Relaxed structures from a DFT study of InAs (F-43m) with Sc on 6.25% of the In sites (1.1×10²¹ cm⁻³); periodic array of neutral dopants, at the undoped r2SCAN+rVV10 lattice

They can include metastable forms, forms that only their symmetry keeps from distorting, and reference structures, such as a clean host or a free molecule. Many lattices were held, and may come from another functional.

A doped cell at another concentration (32 As, 31 In and 1 Sc atoms), relaxed in r2SCAN on the undoped crystal's lattice:
64
Lattice="12.1647 0 0 0 12.1647 0 0 0 12.1647" pbc="T T T"
In 6.084 -0.001 0.005
In 3.042 3.044 0.007
In 6.081 6.077 0.005
In 12.163 6.082 0.004
In 9.118 9.119 0.007
Sc 0.001 12.161 0.001
As 1.514 1.515 1.514
As 7.608 1.515 1.527
As 4.562 4.562 1.527
As 10.646 4.557 1.525
As 1.52 7.604 1.523
As 7.599 7.599 1.524
As 4.558 10.642 1.52
As 10.648 10.648 1.515
In 3.041 0.007 3.042
In 0.011 3.042 3.048
In 6.083 3.036 3.043
In 3.037 6.082 3.044
In 9.123 6.079 3.042
In 6.079 9.124 3.041
In 12.153 9.119 3.044
In 9.122 12.15 3.052
As 4.561 1.52 4.567
As 10.645 1.519 4.562
As 1.523 4.563 4.572
As 7.6 4.561 4.562
As 4.561 7.602 4.563
As 10.64 7.599 4.567
As 1.516 10.645 4.558
As 7.596 10.639 4.571
In 3.039 3.036 6.091
In 9.121 3.04 6.08
In 6.08 6.081 6.084
In 12.161 6.08 6.087
In 3.036 9.124 6.078
In 9.123 9.122 6.088
In 6.076 12.163 6.087
In 12.163 12.163 6.085
As 1.519 1.515 7.611
As 7.595 1.524 7.601
As 4.56 4.561 7.606
As 10.638 4.562 7.603
As 1.52 7.601 7.601
As 7.603 7.599 7.606
As 4.561 10.637 7.603
As 10.641 10.646 7.608
In 9.118 0.012 9.123
In 6.076 3.039 9.129
In 12.155 3.042 9.123
In 3.036 6.079 9.126
In 9.122 6.081 9.131
In 0.004 9.122 9.121
In 6.086 9.123 9.126
In 3.043 12.152 9.128
As 4.559 1.516 10.65
As 1.517 4.559 10.646
As 7.599 4.559 10.648
As 4.567 7.594 10.642
As 10.644 7.604 10.647
As 7.604 10.646 10.645
As 10.651 1.512 10.653
As 1.513 10.645 10.655
In 9.123 3.04 12.162
In 3.047 9.114 12.156

A doped cell (In15ScAs16), relaxed in r2SCAN on the undoped crystal's lattice:
{"group": "I-43m", "cell": {"a": 12.165}, "sites": [["As", "8c", 0.1245, 0.1245, 0.1245], ["As", "24g", 0.1246, 0.1246, 0.6255], ["In", "6b", 0, 0, 0.5], ["In", "24g", 0.001, 0.2504, 0.2504], ["Sc", "2a", 0, 0, 0]]}
